Relaxed structures: MgScCu4

In MgScCu4, a fraction x of the Cu atoms was replaced by Ag. Every composition used one cell of 6 atoms with 4 of these sites, and the atoms and the lattice relaxed.

MgScCu4 (F-43m), relaxed in r2SCAN+D3(BJ)-ATM+SOC (our DFT code):
{"group": "F-43m", "cell": {"a": 6.969}, "sites": [["Cu", "16e", 0.1245, 0.1245, 0.3755], ["Mg", "4d", 0.25, 0.25, 0.75], ["Sc", "4a", 0, 0, 0]]}

MgScCu4 (F-43m), relaxed in r2SCAN-L (VASP):
{"group": "F-43m", "cell": {"a": 7.034}, "sites": [["Cu", "16e", 0.1245, 0.1245, 0.3755], ["Mg", "4d", 0.25, 0.25, 0.75], ["Sc", "4a", 0, 0, 0]]}

MgScCu3Ag (R3m), relaxed in PBEsol (our DFT code):
{"group": "R3m", "cell": {"a": 4.983, "c": 12.739}, "sites": [["Ag", "3a", 0, 0, 0.3761], ["Cu", "9b", 0.1669, 0.3338, 0.2086], ["Mg", "3a", 0, 0, 0.7533], ["Sc", "3a", 0, 0, 0.9946]]}

MgScCu3Ag (R3m), relaxed in r2SCAN+D3(BJ)-ATM+SOC (our DFT code):
{"group": "R3m", "cell": {"a": 4.992, "c": 12.766}, "sites": [["Ag", "3a", 0, 0, 0.6239], ["Cu", "9b", 0.0005, 0.5003, 0.1248], ["Mg", "3a", 0, 0, 0.2463], ["Sc", "3a", 0, 0, 0.0054]]}

MgScCu3Ag (R3m), relaxed in r2SCAN-L (VASP):
{"group": "R3m", "cell": {"a": 5.034, "c": 12.886}, "sites": [["Ag", "3a", 0, 0, 0.624], ["Cu", "9b", 0.0003, 0.5002, 0.1249], ["Mg", "3a", 0, 0, 0.2459], ["Sc", "3a", 0, 0, 0.0056]]}

MgScCu3Ag (R3m), relaxed in HSE06 (our DFT code):
{"group": "R3m", "cell": {"a": 5.072, "c": 12.934}, "sites": [["Ag", "3a", 0, 0, 0.6239], ["Cu", "9b", 0.0007, 0.5004, 0.1248], ["Mg", "3a", 0, 0, 0.2471], ["Sc", "3a", 0, 0, 0.0045]]}

MgScCu2Ag2 (Imm2), relaxed in PBEsol (our DFT code):
{"group": "Imm2", "cell": {"a": 5.051, "b": 5.374, "c": 7.233}, "sites": [["Ag", "4d", 0, 0.2492, 0.6242], ["Cu", "4c", 0.2499, 0.5, 0.8749], ["Mg", "2b", 0, 0.5, 0.2441], ["Sc", "2a", 0, 0, 0.0078]]}

MgScCu2Ag2 (Imm2), relaxed in r2SCAN+D3(BJ)-ATM+SOC (our DFT code):
{"group": "Imm2", "cell": {"a": 5.065, "b": 5.39, "c": 7.253}, "sites": [["Ag", "4d", 0, 0.2492, 0.3758], ["Cu", "4c", 0.2498, 0.5, 0.1249], ["Mg", "2b", 0, 0.5, 0.7565], ["Sc", "2a", 0, 0, 0.9923]]}

MgScCu2Ag2 (Imm2), relaxed in r2SCAN-L (VASP):
{"group": "Imm2", "cell": {"a": 5.106, "b": 5.439, "c": 7.313}, "sites": [["Ag", "4d", 0, 0.2492, 0.6244], ["Cu", "4c", 0.2498, 0.5, 0.8751], ["Mg", "2b", 0, 0.5, 0.2431], ["Sc", "2a", 0, 0, 0.0078]]}

MgScCu2Ag2 (Imm2), relaxed in HSE06 (our DFT code):
{"group": "Imm2", "cell": {"a": 5.136, "b": 5.446, "c": 7.369}, "sites": [["Ag", "4d", 0, 0.2491, 0.3757], ["Cu", "4c", 0.25, 0.5, 0.1249], ["Mg", "2b", 0, 0.5, 0.7552], ["Sc", "2a", 0, 0, 0.9936]]}

MgScCuAg3 (R3m), relaxed in PBEsol (our DFT code):
{"group": "R3m", "cell": {"a": 5.389, "c": 12.537}, "sites": [["Ag", "9b", 0.1669, 0.3339, 0.2084], ["Cu", "3a", 0, 0, 0.3753], ["Mg", "3a", 0, 0, 0.7478], ["Sc", "3a", 0, 0, 0.0016]]}

MgScCuAg3 (R3m), relaxed in r2SCAN+D3(BJ)-ATM+SOC (our DFT code):
{"group": "R3m", "cell": {"a": 5.41, "c": 12.578}, "sites": [["Ag", "9b", 0.167, 0.3339, 0.2085], ["Cu", "3a", 0, 0, 0.3753], ["Mg", "3a", 0, 0, 0.7476], ["Sc", "3a", 0, 0, 0.0015]]}

MgScCuAg3 (R3m), relaxed in r2SCAN-L (VASP):
{"group": "R3m", "cell": {"a": 5.457, "c": 12.691}, "sites": [["Ag", "9b", 0.167, 0.3339, 0.2086], ["Cu", "3a", 0, 0, 0.3752], ["Mg", "3a", 0, 0, 0.7476], ["Sc", "3a", 0, 0, 0.0015]]}

MgScCuAg3 (R3m), relaxed in HSE06 (our DFT code):
{"group": "R3m", "cell": {"a": 5.471, "c": 12.751}, "sites": [["Ag", "9b", 0.167, 0.3339, 0.2086], ["Cu", "3a", 0, 0, 0.3755], ["Mg", "3a", 0, 0, 0.7478], ["Sc", "3a", 0, 0, 0.001]]}

MgScAg4 (F-43m), relaxed in PBEsol (our DFT code):
{"group": "F-43m", "cell": {"a": 7.659}, "sites": [["Ag", "16e", 0.1249, 0.1249, 0.6249], ["Mg", "4c", 0.25, 0.25, 0.25], ["Sc", "4a", 0, 0, 0]]}

MgScAg4 (F-43m), relaxed in r2SCAN+D3(BJ)-ATM+SOC (our DFT code):
{"group": "F-43m", "cell": {"a": 7.692}, "sites": [["Ag", "16e", 0.1249, 0.1249, 0.3751], ["Mg", "4d", 0.25, 0.25, 0.75], ["Sc", "4a", 0, 0, 0]]}

MgScAg4 (F-43m), relaxed in r2SCAN-L (VASP):
{"group": "F-43m", "cell": {"a": 7.765}, "sites": [["Ag", "16e", 0.1249, 0.1249, 0.3751], ["Mg", "4d", 0.25, 0.25, 0.75], ["Sc", "4a", 0, 0, 0]]}

MgScAg4 (F-43m), relaxed in HSE06 (our DFT code):
{"group": "F-43m", "cell": {"a": 7.777}, "sites": [["Ag", "16e", 0.1249, 0.1249, 0.3751], ["Mg", "4d", 0.25, 0.25, 0.75], ["Sc", "4a", 0, 0, 0]]}
